Relaxed structures: Sc4CoZnGa2

One point defect at a time was put into Sc4CoZnGa2: Ga-on-Sc antisite (14-fold site); Zn-on-Co antisite; Co-on-Zn antisite. The perfect cell has 32 atoms. Its lattice was held, and the atoms relaxed.

A neutral Ga-on-Sc antisite (14-fold site) in Sc4CoZnGa2 (R-3m), 32-atom cell, spin-polarized, relaxed in r2SCAN:
{"group": "R3m", "cell": {"a": 9.332, "c": 22.816}, "sites": [["Co", "3a", 0, 0, 0.5006], ["Co", "9b", 0.1673, 0.3347, 0.8336], ["Ga", "3a", 0, 0, 0.1303], ["Ga", "3a", 0, 0, 0.2487], ["Ga", "3a", 0, 0, 0.7475], ["Ga", "9b", 0.0038, 0.5019, 0.7499], ["Ga", "9b", 0.0047, 0.5024, 0.2501], ["Sc", "3a", 0, 0, 0.3775], ["Sc", "3a", 0, 0, 0.6216], ["Sc", "3a", 0, 0, 0.8729], ["Sc", "9b", 0.0016, 0.5008, 0.6223], ["Sc", "9b", 0.0072, 0.5036, 0.871], ["Sc", "9b", 0.1676, 0.3353, 0.4605], ["Sc", "9b", 0.1703, 0.3406, 0.7127], ["Zn", "3a", 0, 0, 0.0026], ["Zn", "9b", 0.1694, 0.3389, 0.3326]]}

A neutral Ga-on-Sc antisite (14-fold site) in Sc4CoZnGa2 (R-3m), 32-atom cell, spin-polarized, relaxed in PBEsol:
{"group": "R3m", "cell": {"a": 9.22, "c": 22.453}, "sites": [["Co", "3a", 0, 0, 0.5001], ["Co", "9b", 0.0043, 0.5021, 0.5015], ["Ga", "3a", 0, 0, 0.1298], ["Ga", "3a", 0, 0, 0.2507], ["Ga", "3a", 0, 0, 0.7459], ["Ga", "9b", 0.005, 0.5025, 0.252], ["Ga", "9b", 0.167, 0.3339, 0.0806], ["Sc", "3a", 0, 0, 0.3786], ["Sc", "3a", 0, 0, 0.6193], ["Sc", "3a", 0, 0, 0.8724], ["Sc", "9b", 0.0019, 0.5009, 0.6202], ["Sc", "9b", 0.0095, 0.5047, 0.8693], ["Sc", "9b", 0.1681, 0.3363, 0.462], ["Sc", "9b", 0.1703, 0.3406, 0.7151], ["Zn", "3a", 0, 0, 0.0027], ["Zn", "9b", 0.1694, 0.3388, 0.3325]]}

A neutral Ga-on-Sc antisite (14-fold site) in Sc4CoZnGa2 (R-3m), 32-atom cell, spin-polarized, relaxed in r2SCAN+rVV10:
{"group": "R3m", "cell": {"a": 9.299, "c": 22.733}, "sites": [["Co", "3a", 0, 0, 0.5007], ["Co", "9b", 0.1675, 0.3351, 0.8336], ["Ga", "3a", 0, 0, 0.1302], ["Ga", "3a", 0, 0, 0.2487], ["Ga", "3a", 0, 0, 0.7475], ["Ga", "9b", 0.004, 0.502, 0.75], ["Ga", "9b", 0.0048, 0.5024, 0.2502], ["Sc", "3a", 0, 0, 0.3775], ["Sc", "3a", 0, 0, 0.6216], ["Sc", "3a", 0, 0, 0.8729], ["Sc", "9b", 0.0016, 0.5008, 0.6223], ["Sc", "9b", 0.0071, 0.5036, 0.871], ["Sc", "9b", 0.1677, 0.3353, 0.4606], ["Sc", "9b", 0.1702, 0.3404, 0.7126], ["Zn", "3a", 0, 0, 0.0027], ["Zn", "9b", 0.1694, 0.3389, 0.3326]]}

A neutral Zn-on-Co antisite in Sc4CoZnGa2 (R-3m), 32-atom cell, spin-polarized, relaxed in r2SCAN:
{"group": "R-3m", "cell": {"a": 9.332, "c": 22.816}, "sites": [["Co", "9e", 0, 0.5, 0], ["Ga", "6c", 0, 0, 0.2496], ["Ga", "18h", 0.0006, 0.5003, 0.7503], ["Sc", "6c", 0, 0, 0.1245], ["Sc", "6c", 0, 0, 0.3732], ["Sc", "18h", 0.0013, 0.5006, 0.1223], ["Sc", "18h", 0.0055, 0.5028, 0.3731], ["Zn", "3a", 0, 0, 0], ["Zn", "3b", 0, 0, 0.5], ["Zn", "9d", 0, 0.5, 0.5]]}

A neutral Zn-on-Co antisite in Sc4CoZnGa2 (R-3m), 32-atom cell, spin-polarized, relaxed in PBEsol:
{"group": "R-3m", "cell": {"a": 9.22, "c": 22.453}, "sites": [["Co", "9e", 0, 0.5, 0], ["Ga", "6c", 0, 0, 0.248], ["Ga", "18h", 0.004, 0.502, 0.7523], ["Sc", "6c", 0, 0, 0.1243], ["Sc", "6c", 0, 0, 0.3726], ["Sc", "18h", 0.0022, 0.5011, 0.1203], ["Sc", "18h", 0.0082, 0.5041, 0.3719], ["Zn", "3a", 0, 0, 0], ["Zn", "3b", 0, 0, 0.5], ["Zn", "9d", 0, 0.5, 0.5]]}

A neutral Zn-on-Co antisite in Sc4CoZnGa2 (R-3m), 32-atom cell, spin-polarized, relaxed in r2SCAN+rVV10:
{"group": "R-3m", "cell": {"a": 9.299, "c": 22.733}, "sites": [["Co", "9e", 0, 0.5, 0], ["Ga", "6c", 0, 0, 0.2496], ["Ga", "18h", 0.0007, 0.5003, 0.7504], ["Sc", "6c", 0, 0, 0.1245], ["Sc", "6c", 0, 0, 0.3732], ["Sc", "18h", 0.0013, 0.5007, 0.1223], ["Sc", "18h", 0.0055, 0.5027, 0.3731], ["Zn", "3a", 0, 0, 0], ["Zn", "3b", 0, 0, 0.5], ["Zn", "9d", 0, 0.5, 0.5]]}

A neutral Co-on-Zn antisite in Sc4CoZnGa2 (R-3m), 32-atom cell, spin-polarized, relaxed in r2SCAN:
{"group": "R-3m", "cell": {"a": 9.332, "c": 22.816}, "sites": [["Co", "3a", 0, 0, 0], ["Co", "3b", 0, 0, 0.5], ["Co", "9d", 0, 0.5, 0.5], ["Ga", "6c", 0, 0, 0.2503], ["Ga", "18h", 0, 0.5, 0.25], ["Sc", "6c", 0, 0, 0.1253], ["Sc", "6c", 0, 0, 0.3777], ["Sc", "18h", 0.0008, 0.5004, 0.8728], ["Sc", "18h", 0.0062, 0.5031, 0.6233], ["Zn", "9e", 0, 0.5, 0]]}

A neutral Co-on-Zn antisite in Sc4CoZnGa2 (R-3m), 32-atom cell, spin-polarized, relaxed in PBEsol:
{"group": "R-3m", "cell": {"a": 9.22, "c": 22.453}, "sites": [["Co", "3a", 0, 0, 0], ["Co", "3b", 0, 0, 0.5], ["Co", "9d", 0, 0.5, 0.5], ["Ga", "6c", 0, 0, 0.2525], ["Ga", "18h", 0.0018, 0.5009, 0.2509], ["Sc", "6c", 0, 0, 0.1259], ["Sc", "6c", 0, 0, 0.3789], ["Sc", "18h", 0.0023, 0.5011, 0.8721], ["Sc", "18h", 0.0082, 0.5041, 0.6223], ["Zn", "9e", 0, 0.5, 0]]}

A neutral Co-on-Zn antisite in Sc4CoZnGa2 (R-3m), 32-atom cell, spin-polarized, relaxed in r2SCAN+rVV10:
{"group": "R-3m", "cell": {"a": 9.299, "c": 22.733}, "sites": [["Co", "3a", 0, 0, 0], ["Co", "3b", 0, 0, 0.5], ["Co", "9d", 0, 0.5, 0.5], ["Ga", "6c", 0, 0, 0.2503], ["Ga", "18h", 0.0001, 0.5, 0.25], ["Sc", "6c", 0, 0, 0.1253], ["Sc", "6c", 0, 0, 0.3776], ["Sc", "18h", 0.0008, 0.5004, 0.8728], ["Sc", "18h", 0.0061, 0.503, 0.6233], ["Zn", "9e", 0, 0.5, 0]]}
